Relaxed structures: SnAs4Se7

In SnAs4Se7, every Sn atom was replaced by Ge or Pb. Each began in the structure of SnAs4Se7, and the atoms and the lattice relaxed within its symmetry.

SnAs4Se7 (P-3m1), relaxed in SCAN+rVV10 (VASP):
{"group": "P-3m1", "cell": {"a": 3.833, "c": 22.165}, "sites": [["As", "2d", "1/3", "2/3", 0.1642], ["As", "2d", "1/3", "2/3", 0.4227], ["Se", "1b", 0, 0, 0.5], ["Se", "2c", 0, 0, 0.2276], ["Se", "2d", "1/3", "2/3", 0.6421], ["Se", "2d", "1/3", "2/3", 0.9141], ["Sn", "1a", 0, 0, 0]]}

PbAs4Se7 (P-3m1), relaxed in r2SCAN+rVV10 (VASP):
{"group": "P-3m1", "cell": {"a": 3.851, "c": 22.312}, "sites": [["As", "2d", "1/3", "2/3", 0.1676], ["As", "2d", "1/3", "2/3", 0.4229], ["Pb", "1a", 0, 0, 0], ["Se", "1b", 0, 0, 0.5], ["Se", "2c", 0, 0, 0.2303], ["Se", "2d", "1/3", "2/3", 0.6413], ["Se", "2d", "1/3", "2/3", 0.9096]]}

PbAs4Se7 (P-3m1), relaxed in rev-vdW-DF2 (VASP):
{"group": "P-3m1", "cell": {"a": 3.887, "c": 21.896}, "sites": [["As", "2d", "1/3", "2/3", 0.171], ["As", "2d", "1/3", "2/3", 0.4212], ["Pb", "1a", 0, 0, 0], ["Se", "1b", 0, 0, 0.5], ["Se", "2c", 0, 0, 0.2359], ["Se", "2d", "1/3", "2/3", 0.6449], ["Se", "2d", "1/3", "2/3", 0.9077]]}

PbAs4Se7 (P-3m1), relaxed in SCAN+rVV10 (VASP):
{"group": "P-3m1", "cell": {"a": 3.843, "c": 22.305}, "sites": [["As", "2d", "1/3", "2/3", 0.167], ["As", "2d", "1/3", "2/3", 0.4233], ["Pb", "1a", 0, 0, 0], ["Se", "1b", 0, 0, 0.5], ["Se", "2c", 0, 0, 0.2297], ["Se", "2d", "1/3", "2/3", 0.641], ["Se", "2d", "1/3", "2/3", 0.9095]]}
